Relaxed structures: Na2CdMnCl6

One point defect at a time was put into Na2CdMnCl6: Na vacancy (site 1 of 2); Mn interstitial. The perfect cell has 30 atoms. Its lattice was held, and the atoms relaxed.

Na2CdMnCl6 (R3), spin-polarized, relaxed in r2SCAN (VASP):
{"group": "R3", "cell": {"a": 6.757, "c": 17.85}, "sites": [["Cd", "3a", 0, 0, 0.7962], ["Cl", "9b", 0.0035, 0.6261, 0.558], ["Cl", "9b", 0.0201, 0.3838, 0.0549], ["Mn", "3a", 0, 0, 0.2976], ["Na", "3a", 0, 0, 0.5002], ["Na", "3a", 0, 0, 0.9982]]}

A neutral Na vacancy (site 1 of 2) in Na2CdMnCl6 (R3), 30-atom cell, spin-polarized, relaxed in r2SCAN (VASP):
29
Lattice="3.3784 5.8516 0 3.3784 -5.8516 0 0 0 -17.8499" pbc="T T T"
Cl 2.244 -3.562 -16.975
Cl 5.341 -2.127 -16.975
Cl 2.55 -0.162 -16.975
Cd 3.378 1.951 -15.684
Na 3.378 -1.951 -14.914
Cl 4.652 0.296 -13.914
Cl 1.309 1.674 -13.914
Cl 4.174 3.881 -13.914
Mn 0 0 -12.597
Na 3.378 1.951 -11.987
Cl 2.547 -4.014 -10.95
Cl 5.581 -1.639 -10.95
Cl 2.007 -0.199 -10.95
Cd 3.378 -1.951 -9.568
Na 0 0 -8.921
Cl 4.647 -3.623 -7.854
Cl 1.296 -2.213 -7.854
Cl 4.192 -0.016 -7.854
Mn 3.378 1.951 -6.515
Na 3.378 -1.951 -5.858
Cl 2.161 0.344 -4.921
Cl 5.379 1.7 -4.921
Cl 2.596 3.808 -4.921
Cd 0 0 -3.426
Na 3.378 1.951 -2.884
Cl 4.173 -3.796 -1.929
Cl 1.383 -1.716 -1.929
Cl 4.58 -0.339 -1.929
Mn 3.378 -1.951 -0.559

A neutral Na vacancy (site 1 of 2) in Na2CdMnCl6 (R3), 30-atom cell, spin-polarized, relaxed in PBEsol (VASP):
29
Lattice="3.3729 5.842 0 3.3729 -5.842 0 0 0 -17.6019" pbc="T T T"
Cl 2.218 -3.518 -16.76
Cl 5.31 -2.162 -16.76
Cl 2.59 -0.162 -16.76
Cd 3.373 1.947 -15.477
Na 3.373 -1.947 -14.662
Cl 4.684 0.334 -13.723
Cl 1.32 1.619 -13.723
Cl 4.115 3.889 -13.723
Mn 0 0 -12.425
Na 3.373 1.947 -11.776
Cl 2.593 -4.015 -10.811
Cl 5.553 -1.589 -10.811
Cl 1.972 -0.239 -10.811
Cd 3.373 -1.947 -9.444
Na 0 0 -8.718
Cl 4.125 0.002 -7.749
Cl 1.312 2.268 -7.749
Cl 4.682 3.572 -7.749
Mn 3.373 1.947 -6.415
Na 3.373 -1.947 -5.715
Cl 2.136 0.391 -4.88
Cl 5.339 1.654 -4.88
Cl 2.643 3.797 -4.88
Cd 0 0 -3.378
Na 3.373 1.947 -2.771
Cl 4.119 -3.776 -1.928
Cl 1.416 -1.679 -1.928
Cl 4.583 -0.387 -1.928
Mn 3.373 -1.947 -0.558

A neutral Mn interstitial in Na2CdMnCl6 (R3), 30-atom cell, spin-polarized, relaxed in r2SCAN (VASP):
31
Lattice="3.3784 5.8516 0 3.3784 -5.8516 0 0 0 -17.8499" pbc="T T T"
Cl 2.636 -3.999 -17.082
Cl 4.971 -1.803 -16.968
Cl 1.797 -0.686 -16.902
Mn 1.458 1.592 -16.058
Cd 3.929 2.089 -15.435
Na 3.322 -1.516 -14.775
Cl 4.254 -3.874 -13.699
Cl 1.009 -1.731 -13.521
Cl 4.65 0.215 -13.446
Mn 3.348 -5.768 -12.238
Na 3.305 2.095 -12.009
Cl 2.361 -3.941 -10.708
Cl 5.636 -1.656 -10.697
Cl 1.987 0.102 -10.718
Cd 3.304 -1.84 -9.618
Na 6.686 0.087 -8.776
Cl 4.528 -3.57 -7.873
Cl 1.217 -2.095 -7.87
Cl 4.164 0.006 -7.863
Mn 3.294 2.005 -6.728
Na 3.283 -1.933 -6.026
Cl 2.113 0.296 -5.121
Cl 5.283 1.808 -5.076
Cl 2.401 3.77 -5.055
Cd 6.653 0.006 -3.891
Na 3.231 1.889 -3.195
Cl 1.18 -1.853 -2.232
Cl 4.43 -0.321 -2.232
Cl 4.149 -4.016 -2.138
Mn 3.215 -2.017 -0.845
Na 6.509 -0.317 -0.609

A neutral Mn interstitial in Na2CdMnCl6 (R3), 30-atom cell, spin-polarized, relaxed in PBEsol (VASP):
31
Lattice="3.3729 5.842 0 3.3729 -5.842 0 0 0 -17.6019" pbc="T T T"
Cl 2.568 -3.957 -16.863
Cl 4.953 -1.886 -16.763
Cl 1.883 -0.576 -16.684
Mn 1.372 1.587 -15.827
Cd 3.838 2.168 -15.217
Na 3.31 -1.518 -14.533
Cl 4.267 -3.89 -13.51
Cl 4.663 0.274 -13.296
Cl 4.344 4.153 -13.324
Mn 6.691 0.087 -12.065
Na 3.308 2.096 -11.783
Cl 2.399 -3.932 -10.568
Cl 5.602 -1.604 -10.559
Cl 1.953 0.084 -10.571
Cd 3.289 -1.823 -9.491
Na 6.68 0.093 -8.588
Cl 4.561 -3.525 -7.777
Cl 4.123 0.019 -7.757
Cl 4.6 3.71 -7.764
Mn 3.292 2 -6.645
Na 3.289 -1.938 -5.883
Cl 2.1 0.322 -5.075
Cl 5.262 1.76 -5.027
Cl 2.45 3.732 -4.991
Cd 6.652 -0.013 -3.857
Na 3.262 1.851 -3.091
Cl 1.229 -1.838 -2.208
Cl 4.448 -0.412 -2.237
Cl 4.121 -4.026 -2.129
Mn 3.228 -2.068 -0.866
Na 6.506 -0.331 -0.574
